Relaxed structures: TiSnF8

Biaxial strain was applied to a sheet of TiSnF8 in its plane. Positive strain is tensile. Only the atoms relaxed in the strained cells.

A sheet of TiSnF8, unstable to distortion according to a learned potential, relaxed in PBE (Quantum ESPRESSO):
10
Lattice="5.722 0 0 0 5.722 0 0 0 16.789" pbc="T T F"
F 2.861 2.861 6.497
F 0 0 6.613
Ti 0 0 8.395
F 1.385 1.385 8.395
F 4.337 1.385 8.395
Sn 2.861 2.861 8.395
F 1.385 4.337 8.395
F 4.337 4.337 8.395
F 0 0 10.176
F 2.861 2.861 10.292

A sheet of TiSnF8, -2% biaxial strain in its plane, relaxed in PBE (Quantum ESPRESSO):
10
Lattice="5.6076 0 0 0 5.6076 0 0 0 16.789" pbc="T T F"
F 2.804 2.804 6.494
F 0 0 6.61
Ti 0 0 8.395
F 1.359 1.359 8.395
F 4.248 1.359 8.395
Sn 2.804 2.804 8.395
F 1.359 4.248 8.395
F 4.248 4.248 8.395
F 0 0 10.179
F 2.804 2.804 10.295

A sheet of TiSnF8, -1% biaxial strain in its plane, relaxed in PBE (Quantum ESPRESSO):
10
Lattice="5.6648 0 0 0 5.6648 0 0 0 16.789" pbc="T T F"
F 2.832 2.832 6.496
F 0 0 6.611
Ti 0 0 8.395
F 1.372 1.372 8.395
F 4.293 1.372 8.395
Sn 2.832 2.832 8.395
F 1.372 4.293 8.395
F 4.293 4.293 8.395
F 0 0 10.178
F 2.832 2.832 10.293

A sheet of TiSnF8, +1% biaxial strain in its plane, relaxed in PBE (Quantum ESPRESSO):
10
Lattice="5.7793 0 0 0 5.7793 0 0 0 16.789" pbc="T T F"
F 2.89 2.89 6.499
F 0 0 6.614
Ti 0 0 8.395
F 1.398 1.398 8.395
F 4.381 1.398 8.395
Sn 2.89 2.89 8.395
F 1.398 4.381 8.395
F 4.381 4.381 8.395
F 0 0 10.175
F 2.89 2.89 10.29

A sheet of TiSnF8, +2% biaxial strain in its plane, relaxed in PBE (Quantum ESPRESSO):
10
Lattice="5.8365 0 0 0 5.8365 0 0 0 16.789" pbc="T T F"
F 2.918 2.918 6.5
F 0 0 6.616
Ti 0 0 8.395
F 1.411 1.411 8.395
F 4.425 1.411 8.395
Sn 2.918 2.918 8.395
F 1.411 4.425 8.395
F 4.425 4.425 8.395
F 0 0 10.173
F 2.918 2.918 10.289
